Relaxed structures: Li4TiO4

A uniaxial stress strained Li4TiO4 along [001]. Positive strain is tensile. Indices refer to the conventional cell of the ordered crystal (Cmcm). The atoms and the rest of the lattice relaxed, so that the only stress is the imposed one.

Li4TiO4 (Cmcm), relaxed in PBE (Quantum ESPRESSO):
{"group": "Cmcm", "cell": {"a": 7.965, "b": 7.448, "c": 6.172}, "sites": [["Li", "8e", 0.1597, 0, 0], ["Li", "8g", 0.1454, 0.2699, 0.75], ["O", "8f", 0, 0.2028, 0.0021], ["O", "8g", 0.1973, 0.4679, 0.25], ["Ti", "4c", 0, 0.3402, 0.25]]}

Li4TiO4 (Cmcm), -1% uniaxial strain along [001], relaxed in PBE (Quantum ESPRESSO):
{"group": "Cmcm", "cell": {"a": 7.986, "b": 7.473, "c": 6.11}, "sites": [["Li", "8e", 0.159, 0, 0], ["Li", "8g", 0.1455, 0.2707, 0.75], ["O", "8f", 0, 0.2021, 0.0013], ["O", "8g", 0.1969, 0.4676, 0.25], ["Ti", "4c", 0, 0.3406, 0.25]]}

Li4TiO4 (Cmcm), -0.5% uniaxial strain along [001], relaxed in PBE (Quantum ESPRESSO):
{"group": "Cmcm", "cell": {"a": 7.976, "b": 7.46, "c": 6.141}, "sites": [["Li", "8e", 0.1594, 0, 0], ["Li", "8g", 0.1454, 0.2703, 0.75], ["O", "8f", 0, 0.2025, 0.0017], ["O", "8g", 0.1971, 0.4678, 0.25], ["Ti", "4c", 0, 0.3404, 0.25]]}

Li4TiO4 (Cmcm), +0.5% uniaxial strain along [001], relaxed in PBE (Quantum ESPRESSO):
{"group": "Cmcm", "cell": {"a": 7.955, "b": 7.436, "c": 6.203}, "sites": [["Li", "8e", 0.1601, 0, 0], ["Li", "8g", 0.1454, 0.2696, 0.75], ["O", "8f", 0, 0.2031, 0.0025], ["O", "8g", 0.1975, 0.468, 0.25], ["Ti", "4c", 0, 0.3401, 0.25]]}

Li4TiO4 (Cmcm), +1% uniaxial strain along [001], relaxed in PBE (Quantum ESPRESSO):
{"group": "Cmcm", "cell": {"a": 7.944, "b": 7.424, "c": 6.234}, "sites": [["Li", "8e", 0.1604, 0, 0], ["Li", "8g", 0.1453, 0.2692, 0.75], ["O", "8f", 0, 0.2034, 0.0029], ["O", "8g", 0.1978, 0.4682, 0.25], ["Ti", "4c", 0, 0.3399, 0.25]]}

Li4TiO4 (Cmcm), +1% uniaxial strain along [001], other dimensions held, relaxed in PBE (Quantum ESPRESSO):
{"group": "Cmcm", "cell": {"a": 7.965, "b": 7.448, "c": 6.234}, "sites": [["Li", "8e", 0.1604, 0, 0], ["Li", "8g", 0.1452, 0.2697, 0.75], ["O", "8f", 0, 0.2033, 0.003], ["O", "8g", 0.1973, 0.4677, 0.25], ["Ti", "4c", 0, 0.3397, 0.25]]}
